Relaxed structures: Li2AuGe

In Li2AuGe, every Au atom was replaced by Cu, Zn or Ag. Each began in the structure of Li2AuGe, and the atoms and the lattice relaxed within its symmetry.

Li2AuGe (F-43m), relaxed in LDA (ABINIT):
{"group": "F-43m", "cell": {"a": 6.069}, "sites": [["Au", "4c", 0.25, 0.25, 0.25], ["Ge", "4a", 0, 0, 0], ["Li", "4b", 0, 0, 0.5], ["Li", "4d", 0.25, 0.25, 0.75]]}

Li2CuGe (F-43m), relaxed in LDA (ABINIT):
{"group": "F-43m", "cell": {"a": 5.784}, "sites": [["Cu", "4c", 0.25, 0.25, 0.25], ["Ge", "4a", 0, 0, 0], ["Li", "4b", 0, 0, 0.5], ["Li", "4d", 0.25, 0.25, 0.75]]}

Li2ZnGe (F-43m), relaxed in LDA (ABINIT):
{"group": "F-43m", "cell": {"a": 5.974}, "sites": [["Ge", "4a", 0, 0, 0], ["Li", "4b", 0, 0, 0.5], ["Li", "4d", 0.25, 0.25, 0.75], ["Zn", "4c", 0.25, 0.25, 0.25]]}

Li2AgGe (F-43m), relaxed in LDA (ABINIT):
{"group": "F-43m", "cell": {"a": 6.091}, "sites": [["Ag", "4c", 0.25, 0.25, 0.25], ["Ge", "4a", 0, 0, 0], ["Li", "4b", 0, 0, 0.5], ["Li", "4d", 0.25, 0.25, 0.75]]}

Li2CuGe (F-43m), held on the lattice of Li2AuGe, relaxed in PBEsol (VASP):
{"group": "F-43m", "cell": {"a": 6.145}, "sites": [["Cu", "4c", 0.25, 0.25, 0.25], ["Ge", "4a", 0, 0, 0], ["Li", "4b", 0, 0, 0.5], ["Li", "4d", 0.25, 0.25, 0.75]]}

Li2CuGe (F-43m), held on the lattice of Li2AuGe, relaxed in LDA (ABINIT):
{"group": "F-43m", "cell": {"a": 6.069}, "sites": [["Cu", "4c", 0.25, 0.25, 0.25], ["Ge", "4a", 0, 0, 0], ["Li", "4b", 0, 0, 0.5], ["Li", "4d", 0.25, 0.25, 0.75]]}
